Computed properties of Ga5As4Sb (Imm2)

The starting structure is that of GaAs (F-43m), with 1/5 of the As replaced by Sb in one ordered arrangement.

Method
PBEsol: plane-wave DFT (GPAW), gave the structure
PBE0@PBE: hybrid DFT (GPAW), at the PBEsol geometry
PET-OMat-S: machine-learned potential, relaxed for itself
GLLB-SC: DFT with a model potential (GPAW), at the PBEsol geometry

Computing times, on virtual CPUs of a shared server
Method | k-points | One run
PBEsol (GPAW) | 6×6×6 | 5.2 min on 4 CPUs
GLLB-SC (GPAW) | 6×6×6 | 4.9 min on 2 CPUs
PBE0@PBE (GPAW) | 4×4×4 | 12 min on 4 CPUs
PET-OMat-S | n/a | under 1 s on 1 CPU
One run is the wall time to compute the 10-atom cell from scratch, at fixed geometry with those k-points, plus any analysis of its bands, orbitals and charges, which differs between methods.

Structure
Orthorhombic, Imm2 (No. 44), with a = 4.090 Å, b = 20.423 Å, c = 5.762 Å
Ga 4d (0, 0.3936, 0.994), 2a (0, 0, 0.026), 4d (0, 0.1997, 0.993)
As 4d (0, 0.1029, 0.251), 4d (0, 0.2971, 0.249)
Sb 2b (0, 1/2, 0.250)

Stability
At 0 K, PBEsol finds no imaginary vibration at the zone centre.

Properties
Property | Method and value
Band gap (eV) | PBEsol gives 0.05, PBE0@PBE gives 1.31, GLLB-SC gives 0.35
Formation energy (eV/atom) | PBEsol gives −0.261, PET-OMat-S gives −0.280
Volume per atom (Å³) | PBEsol gives 24.07, PET-OMat-S gives 24.99
Bulk modulus (GPa) | PBEsol gives 64, PET-OMat-S gives 55
Harmonic-mean electron mass (m_e) | GLLB-SC gives 0.027
Harmonic-mean hole mass (m_e) | GLLB-SC gives 0.07
Shear modulus (GPa) | PBEsol gives 39, PET-OMat-S gives 36
Highest TO phonon at Γ (cm⁻¹) | PBEsol gives 266, PET-OMat-S gives 249

The PBEsol gap is so narrow that the bands may be crossed or inverted.